Relaxed structures: Cd2SSe

In Cd2SSe, every Cd atom was replaced by Zn, Hg or Pb. Each began in the structure of Cd2SSe, and the atoms and the lattice relaxed within its symmetry.

Hg2SSe (Cm), relaxed in r2SCAN (VASP):
{"group": "Cm", "cell": {"a": 15.863, "b": 4.286, "c": 7.429, "beta": 117.87}, "sites": [["Hg", "2a", 0.0077, 0.5, 0.8516], ["Hg", "2a", 0.2486, 0, 0.9194], ["Hg", "2a", 0.2521, 0.5, 0.4158], ["Hg", "2a", 0.4928, 0.5, 0.3145], ["S", "2a", 0.1917, 0.5, 0.0267], ["S", "2a", 0.4348, 0, 0.0985], ["Se", "2a", 0.1844, 0, 0.5174], ["Se", "2a", 0.4418, 0.5, 0.6102]]}

Pb2SSe (P-1), relaxed in r2SCAN (VASP):
{"group": "P-1", "cell": {"a": 4.294, "b": 4.296, "c": 7.434, "alpha": 73.27, "beta": 73.3, "gamma": 60.05}, "sites": [["Pb", "2i", 0.2468, 0.2469, 0.2593], ["S", "1h", 0.5, 0.5, 0.5], ["Se", "1a", 0, 0, 0]]}

Pb2SSe (started in P-1), relaxed in PBEsol (GPAW) (doubtful: it relaxed to a cell whose proportions differ from the given one's by over 8%):
{"group": "R-3m", "cell": {"a": 4.239, "c": 20.76}, "sites": [["Pb", "6c", 0, 0, 0.2467], ["S", "3b", 0, 0, 0.5], ["Se", "3a", 0, 0, 0]]}

Hg2SSe (Cm), held on the lattice of Cd2SSe, relaxed in r2SCAN (VASP):
{"group": "Cm", "cell": {"a": 15.688, "b": 4.255, "c": 7.369, "beta": 117.98}, "sites": [["Hg", "2a", 0.0095, 0.5, 0.8559], ["Hg", "2a", 0.2452, 0, 0.9138], ["Hg", "2a", 0.255, 0.5, 0.4228], ["Hg", "2a", 0.4901, 0.5, 0.3088], ["S", "2a", 0.1937, 0.5, 0.031], ["S", "2a", 0.433, 0, 0.0951], ["Se", "2a", 0.1831, 0, 0.5137], ["Se", "2a", 0.4445, 0.5, 0.6129]]}

Hg2SSe (started in Cm), held on the lattice of Cd2SSe, relaxed in PBEsol (GPAW):
8
Lattice="-0.0001 -4.2058 -0.0001 3.4281 -0.0001 -6.429 4.339 2.1031 6.4337" pbc="T T T"
Hg 3.009 -2.103 -5.381
Hg 5.274 0 -2.722
Se 3.354 0 -0.951
Hg 3.65 -2.103 0.568
Se 5.955 -2.102 1.779
S 1.781 -2.103 2.292
Hg 5.321 -2.103 4.325
S 4.084 0 4.959
